Relaxed structures: Ru2Rh2Co

In Ru2Rh2Co, every Rh atom was replaced by Al, Ag or Ir. Each began in the structure of Ru2Rh2Co, and the atoms and the lattice relaxed within its symmetry.

Ru2Rh2Co (R3m), spin-polarized, relaxed in PBEsol (VASP):
{"group": "R3m", "cell": {"a": 2.645, "c": 31.998}, "sites": [["Co", "3a", 0, 0, 0.6002], ["Rh", "3a", 0, 0, 0.2032], ["Rh", "3a", 0, 0, 0.7999], ["Ru", "3a", 0, 0, 0.3985], ["Ru", "3a", 0, 0, 0.9981]]}

Ru2Ir2Co (R3m), spin-polarized, relaxed in PBEsol (VASP):
{"group": "R3m", "cell": {"a": 2.664, "c": 32.141}, "sites": [["Co", "3a", 0, 0, 0.6006], ["Ir", "3a", 0, 0, 0.2036], ["Ir", "3a", 0, 0, 0.7997], ["Ru", "3a", 0, 0, 0.3981], ["Ru", "3a", 0, 0, 0.998]]}

Ru2Al2Co (R3m), held on the lattice of Ru2Rh2Co, spin-polarized, relaxed in PBEsol (VASP):
{"group": "R3m", "cell": {"a": 2.645, "c": 31.998}, "sites": [["Al", "3a", 0, 0, 0.2068], ["Al", "3a", 0, 0, 0.7977], ["Co", "3a", 0, 0, 0.6001], ["Ru", "3a", 0, 0, 0.3978], ["Ru", "3a", 0, 0, 0.9976]]}
